Relaxed structures: HfZrBr3Cl3

The amount of Se in HfZrBr3Cl3 was varied, by putting it in place of one Cl atom in cells of 24 and 16 atoms. In each cell the atoms and the lattice relaxed.

HfZrBr3Cl3 (P31m), relaxed in PBE+D3(BJ) (VASP):
{"group": "P31m", "cell": {"a": 6.596, "c": 6.07}, "sites": [["Br", "3c", 0, 0.3326, 0.0047], ["Cl", "3c", 0, 0.69, 0.4948], ["Hf", "1a", 0, 0, 0.2539], ["Zr", "1a", 0, 0, 0.7475]]}

Se substituting for Cl in HfZrBr3Cl3 (P31m), 11.1% Se, relaxed in PBE+D3(BJ) (VASP):
24
Lattice="-6.5759 -0.0024 -6.1131 -3.29 -5.6937 6.1131 -3.3069 5.7277 6.1357" pbc="T T T"
Hf -6.581 0.006 -4.551
Zr -6.581 0.006 -1.534
Br -7.675 -1.881 0.038
Br -4.4 0.01 0.038
Br -7.674 1.899 0.03
Hf -6.585 0.014 1.559
Cl -5.569 -1.746 3.027
Cl -8.622 0.021 3.01
Cl -5.573 1.782 3.01
Cl -8.838 -3.938 3.058
Cl -2.036 -0.011 3.058
Cl -8.868 3.968 3.073
Zr -6.591 0.023 4.569
Br -7.725 -1.843 6.104
Br -4.407 0.072 6.104
Br -7.676 1.904 6.09
Br -4.373 -3.817 6.185
Br -10.99 0.074 6.217
Br -4.435 3.859 6.217
Hf -6.551 -0.046 7.722
Se -5.509 -1.851 9.181
Cl -8.618 0.133 9.152
Cl -5.672 1.834 9.152
Zr -6.555 -0.038 10.661

Se substituting for Cl in HfZrBr3Cl3 (P31m), 16.7% Se, relaxed in PBE+D3(BJ) (VASP):
16
Lattice="6.5748 -0.0221 -0.0021 -3.3066 5.7271 0.0043 -0.004 0.0069 12.3079" pbc="T T T"
Br 2.175 0.044 0.07
Br -1.082 1.875 0.072
Br 2.142 3.844 0.072
Hf -0.004 0.007 1.563
Cl 1.012 1.763 3.052
Cl -2.292 3.97 3.053
Cl 1.236 5.71 3.055
Zr -0.002 0.004 4.6
Br 2.177 0.045 6.138
Br -1.084 1.878 6.126
Br 2.141 3.843 6.14
Hf -3.27 5.665 7.761
Cl 4.556 0.075 9.192
Cl 0.926 1.797 9.195
Se -2.23 3.862 9.226
Zr -3.27 5.665 10.708
